Computed properties of TiMnCo4Sn2 (P4/nmm)

TiMnCo4Sn2 was derived from MnCo2Sn (Fm-3m) by making a 2 + 2 superlattice of Mn and Ti (001) planes.

We optimised the atoms and lattice with plane-wave PBEsol, keeping the symmetry. For comparison we relaxed it with the machine-learned potential PET-OMat-S and r2SCAN.

Computing times, on virtual CPUs of a shared AMD EPYC server
Method | k-points | One run
PBEsol | 7×7×3 | 88 s on 1 CPU
r2SCAN | 7×7×3 | 74 s on 2 CPUs
PET-OMat-S | n/a | under 1 s on 1 CPU
PBEsol+DMFT (w2dynamics) | 8×8×4 | not given
One run is the wall time to compute the 16-atom cell from scratch, at fixed geometry with those k-points, plus any analysis of its bands, orbitals and charges, which differs between methods. DMFT's k-points and times are for primitive cells, which can have fewer atoms, and one run covers its bands and all the iterations of its loop.

The formation energy's elemental references include antiferromagnetic fcc Mn. The spins were started parallel, and another order may lie lower.

The crystal is tetragonal (P4/nmm). Its primitive cell in extended XYZ format, in Å:
16
Lattice="0 -4.2171 0 -4.2171 0 0 0 0 -11.8936" pbc="T T T"
Ti 0 0 -0.031
Ti -2.109 -2.109 -8.889
Mn 0 0 -5.934
Mn -2.109 -2.109 -2.987
Co -2.109 0 -10.407
Co -2.109 0 -4.46
Co 0 -2.109 -1.499
Co 0 -2.109 -7.421
Co 0 -2.109 -10.407
Co 0 -2.109 -4.46
Co -2.109 0 -1.499
Co -2.109 0 -7.421
Sn -2.109 -2.109 -0.025
Sn -2.109 -2.109 -5.904
Sn 0 0 -3.016
Sn 0 0 -8.896

At 0 K, r2SCAN finds no imaginary vibration at the zone centre.

Property | PBEsol | PET-OMat-S | r2SCAN
Formation energy (eV/atom) | −0.260 | −0.249 | −0.273
Spin moment per atom (μB) | 0.87 | n/a | 0.88
Volume per atom (Å³) | 13.22 | 13.79 | 13.55
Bulk modulus (GPa) | n/a | 159 | 172

It has no band gap in PBEsol. The hybrid HSE06 in a DFT program has no result, as its electronic state failed the program's own checks. The hybrid HSE12s in a DFT program has no result, as its electronic state failed the program's own checks. Dynamical mean-field theory (PBEsol+DMFT in w2dynamics; U = 7.3 eV and J = 0.88 eV on Co d; U = 6 eV and J = 0.76 eV on Mn d; U = 3.7 eV and J = 0.57 eV on Ti d) describes the paramagnet at 600 K. Such results depend on U and J. The paramagnet is a metal whose carriers scatter off the localised d electrons of Mn, so no mass enhancement is given. It has unscreened d moments of up to 3.6 μB.